Relaxed structures: Ti2Ir2Au

One point defect at a time was put into Ti2Ir2Au: Au-on-Ir antisite; Ir interstitial. The perfect cell has 30 atoms. Its lattice was held, and the atoms relaxed.

A neutral Au-on-Ir antisite in Ti2Ir2Au (P4/mbm), 30-atom cell, relaxed in r2SCAN:
{"group": "Amm2", "cell": {"a": 8.797, "b": 10.412, "c": 10.412}, "sites": [["Au", "2a", 0, 0, 0.8637], ["Au", "4d", 0, 0.2495, 0.2489], ["Au", "8f", 0.3332, 0.2491, 0.7502], ["Ir", "2a", 0, 0, 0.1351], ["Ir", "4c", 0.3288, 0, 0.8633], ["Ir", "4c", 0.3352, 0, 0.1364], ["Ir", "4d", 0, 0.1367, 0.4976], ["Ir", "8f", 0.335, 0.1362, 0.4992], ["Ti", "2b", 0.5, 0, 0.3395], ["Ti", "2b", 0.5, 0, 0.6631], ["Ti", "4c", 0.1667, 0, 0.3372], ["Ti", "4c", 0.1716, 0, 0.6513], ["Ti", "4e", 0.5, 0.1589, 0.9956], ["Ti", "8f", 0.1711, 0.1645, 0.0101]]}

A neutral Au-on-Ir antisite in Ti2Ir2Au (P4/mbm), 30-atom cell, relaxed in PBEsol:
{"group": "Amm2", "cell": {"a": 8.733, "b": 10.347, "c": 10.347}, "sites": [["Au", "2a", 0, 0, 0.8646], ["Au", "4d", 0, 0.2495, 0.2492], ["Au", "8f", 0.3331, 0.2491, 0.7501], ["Ir", "2a", 0, 0, 0.1349], ["Ir", "4c", 0.3287, 0, 0.8637], ["Ir", "4c", 0.3351, 0, 0.1359], ["Ir", "4d", 0, 0.1362, 0.4979], ["Ir", "8f", 0.3352, 0.1358, 0.4991], ["Ti", "2b", 0.5, 0, 0.3384], ["Ti", "2b", 0.5, 0, 0.6644], ["Ti", "4c", 0.1668, 0, 0.3364], ["Ti", "4c", 0.1714, 0, 0.6528], ["Ti", "4e", 0.5, 0.1599, 0.9958], ["Ti", "8f", 0.1707, 0.1656, 0.0094]]}

A neutral Ir interstitial in Ti2Ir2Au (P4/mbm), 30-atom cell, relaxed in r2SCAN:
31
Lattice="7.3625 0 0 0 7.3625 0 0 0 8.7975" pbc="T T T"
Ti 2.44 1.07 0.014
Ti 1.384 4.621 0.115
Au 6.94 0.061 1.017
Ir 4.541 1.032 1.417
Ir 0.79 2.402 1.419
Au 3.933 3.751 1.472
Ir 6.591 4.709 1.522
Ir 2.812 6.315 1.507
Ti 2.653 1.599 2.932
Ti 6.053 2.458 2.932
Ir 1.618 4.342 2.932
Ti 4.991 6.243 2.932
Ti 0.799 6.58 2.932
Ir 6.591 4.709 4.343
Ir 4.541 1.032 4.448
Ir 0.79 2.402 4.446
Au 3.933 3.751 4.393
Ir 2.812 6.315 4.358
Au 6.94 0.061 4.848
Ti 1.384 4.621 5.75
Ti 2.44 1.07 5.851
Ti 6.017 2.624 5.91
Ti 4.828 5.99 5.908
Ir 4.685 0.914 7.331
Ir 0.902 2.57 7.331
Au 3.635 3.564 7.331
Ir 6.515 4.71 7.331
Ir 2.717 6.247 7.331
Au 0.182 7.241 7.331
Ti 6.017 2.624 8.752
Ti 4.828 5.99 8.754

A neutral Ir interstitial in Ti2Ir2Au (P4/mbm), 30-atom cell, relaxed in PBEsol:
31
Lattice="7.3161 0 0 0 7.3161 0 0 0 8.733" pbc="T T T"
Ti 2.418 1.082 0.01
Ti 1.39 4.598 0.115
Au 6.884 0.058 0.998
Ir 4.503 1.019 1.401
Ir 0.774 2.386 1.414
Au 3.909 3.726 1.46
Ir 6.56 4.675 1.514
Ir 2.795 6.279 1.495
Ti 2.632 1.6 2.911
Ti 5.999 2.422 2.911
Ir 1.609 4.323 2.911
Ti 4.967 6.184 2.911
Ti 0.794 6.579 2.911
Ir 6.56 4.675 4.308
Ir 2.795 6.279 4.327
Ir 4.503 1.019 4.421
Ir 0.774 2.386 4.408
Au 3.909 3.726 4.362
Au 6.884 0.058 4.824
Ti 1.39 4.598 5.707
Ti 2.418 1.082 5.812
Ti 5.971 2.605 5.865
Ti 4.802 5.933 5.862
Ir 4.669 0.896 7.277
Ir 0.889 2.556 7.277
Au 3.613 3.537 7.277
Ir 6.489 4.686 7.277
Ir 2.708 6.217 7.277
Au 0.196 7.198 7.277
Ti 5.971 2.605 8.69
Ti 4.802 5.933 8.693
